Relaxed structures: PtCu

In PtCu, every Pt atom was replaced by Ni, Ru or In. Each began in the structure of PtCu, and the atoms and the lattice relaxed within its symmetry.

PtCu (Pmma), relaxed in r2SCAN:
{"group": "Pmma", "cell": {"a": 4.355, "b": 2.794, "c": 4.421}, "sites": [["Cu", "2f", 0.25, 0.5, 0.301], ["Pt", "2e", 0.25, 0, 0.7962]]}

PtCu (Pmma), relaxed in PBEsol:
{"group": "Pmma", "cell": {"a": 4.329, "b": 2.779, "c": 4.403}, "sites": [["Cu", "2f", 0.25, 0.5, 0.3036], ["Pt", "2e", 0.25, 0, 0.7988]]}

PtCu (Pmma), relaxed in r2SCAN+rVV10:
{"group": "Pmma", "cell": {"a": 4.333, "b": 2.79, "c": 4.393}, "sites": [["Cu", "2f", 0.25, 0.5, 0.2984], ["Pt", "2e", 0.25, 0, 0.7937]]}

PtCu (Pmma), relaxed in HSE12:
{"group": "Pmma", "cell": {"a": 4.376, "b": 2.773, "c": 4.471}, "sites": [["Cu", "2f", 0.25, 0.5, 0.3095], ["Pt", "2e", 0.25, 0, 0.8052]]}

NiCu (Pmma), relaxed in r2SCAN+rVV10:
{"group": "Pmma", "cell": {"a": 4.069, "b": 2.456, "c": 4.309}, "sites": [["Cu", "2f", 0.25, 0.5, 0.3381], ["Ni", "2e", 0.25, 0, 0.8419]]}

NiCu (Pmma), relaxed in HSE06:
{"group": "Pmma", "cell": {"a": 4.122, "b": 2.476, "c": 4.371}, "sites": [["Cu", "2f", 0.25, 0.5, 0.3385], ["Ni", "2e", 0.25, 0, 0.8434]]}

NiCu (Pmma), relaxed in HSE12:
{"group": "Pmma", "cell": {"a": 4.119, "b": 2.474, "c": 4.366}, "sites": [["Cu", "2f", 0.25, 0.5, 0.3382], ["Ni", "2e", 0.25, 0, 0.8431]]}

RuCu (Pmma), relaxed in PBEsol:
{"group": "Pmma", "cell": {"a": 4.202, "b": 2.62, "c": 4.562}, "sites": [["Cu", "2f", 0.25, 0.5, 0.3599], ["Ru", "2e", 0.25, 0, 0.8603]]}

RuCu (Pmma), relaxed in r2SCAN+rVV10:
{"group": "Pmma", "cell": {"a": 4.2, "b": 2.624, "c": 4.576}, "sites": [["Cu", "2f", 0.25, 0.5, 0.3619], ["Ru", "2e", 0.25, 0, 0.8615]]}

RuCu (Pmma), relaxed in HSE06:
{"group": "Pmma", "cell": {"a": 4.175, "b": 2.617, "c": 4.698}, "sites": [["Cu", "2f", 0.25, 0.5, 0.368], ["Ru", "2e", 0.25, 0, 0.8727]]}

RuCu (Pmma), relaxed in HSE12:
{"group": "Pmma", "cell": {"a": 4.159, "b": 2.619, "c": 4.709}, "sites": [["Cu", "2f", 0.25, 0.5, 0.37], ["Ru", "2e", 0.25, 0, 0.8758]]}

InCu (Pmma), unstable to distortion according to a learned potential, relaxed in r2SCAN:
{"group": "Pmma", "cell": {"a": 4.359, "b": 3.143, "c": 5.013}, "sites": [["Cu", "2f", 0.25, 0.5, 0.3486], ["In", "2e", 0.25, 0, 0.7979]]}

InCu (Pmma), unstable to distortion according to a learned potential, relaxed in PBEsol:
{"group": "Pmma", "cell": {"a": 4.339, "b": 3.121, "c": 4.969}, "sites": [["Cu", "2f", 0.25, 0.5, 0.3455], ["In", "2e", 0.25, 0, 0.7978]]}

InCu (Pmma), unstable to distortion according to a learned potential, relaxed in r2SCAN+rVV10:
{"group": "Pmma", "cell": {"a": 4.359, "b": 3.107, "c": 4.969}, "sites": [["Cu", "2f", 0.25, 0.5, 0.3452], ["In", "2e", 0.25, 0, 0.7984]]}

InCu (Pmma), unstable to distortion according to a learned potential, relaxed in HSE06:
{"group": "Pmma", "cell": {"a": 4.386, "b": 3.187, "c": 5.042}, "sites": [["Cu", "2f", 0.25, 0.5, 0.3465], ["In", "2e", 0.25, 0, 0.7989]]}

InCu (Pmma), unstable to distortion according to a learned potential, relaxed in HSE12:
{"group": "Pmma", "cell": {"a": 4.395, "b": 3.171, "c": 5.03}, "sites": [["Cu", "2f", 0.25, 0.5, 0.3454], ["In", "2e", 0.25, 0, 0.7998]]}

NiCu (Pmma), held on the lattice of PtCu, spin-polarized, relaxed in r2SCAN:
{"group": "Pmma", "cell": {"a": 4.355, "b": 2.795, "c": 4.421}, "sites": [["Cu", "2f", 0.25, 0.5, 0.3282], ["Ni", "2e", 0.25, 0, 0.8357]]}

NiCu (Pmma), held on the lattice of PtCu, spin-polarized, relaxed in PBEsol:
{"group": "Pmma", "cell": {"a": 4.329, "b": 2.779, "c": 4.403}, "sites": [["Cu", "2f", 0.25, 0.5, 0.3249], ["Ni", "2e", 0.25, 0, 0.8327]]}

NiCu (Pmma), held on the lattice of PtCu, spin-polarized, relaxed in r2SCAN+rVV10:
{"group": "Pmma", "cell": {"a": 4.334, "b": 2.789, "c": 4.394}, "sites": [["Cu", "2f", 0.25, 0.5, 0.3271], ["Ni", "2e", 0.25, 0, 0.834]]}

NiCu (Pmma), held on the lattice of PtCu, spin-polarized, relaxed in HSE06 (doubtful):
{"group": "Pmma", "cell": {"a": 4.379, "b": 2.773, "c": 4.477}, "sites": [["Cu", "2f", 0.25, 0.5, 0.3239], ["Ni", "2e", 0.25, 0, 0.8265]]}

NiCu (Pmma), held on the lattice of PtCu, spin-polarized, relaxed in HSE12 (doubtful):
{"group": "Pmma", "cell": {"a": 4.376, "b": 2.774, "c": 4.47}, "sites": [["Cu", "2f", 0.25, 0.5, 0.3236], ["Ni", "2e", 0.25, 0, 0.8246]]}
